Relaxed structures: InGaAlP3

In InGaAlP3, every In atom was replaced by As, Sb or Au. Each began in the structure of InGaAlP3, and the atoms and the lattice relaxed within its symmetry.

AsGaAlP3 (P3m1), held on the lattice of InGaAlP3, relaxed in PBEsol (VASP):
{"group": "P3m1", "cell": {"a": 3.956, "c": 9.704}, "sites": [["Al", "1a", 0, 0, 0.0054], ["As", "1c", "2/3", "1/3", 0.6628], ["Ga", "1b", "1/3", "2/3", 0.3259], ["P", "1a", 0, 0, 0.2506], ["P", "1b", "1/3", "2/3", 0.5719], ["P", "1c", "2/3", "1/3", 0.9334]]}
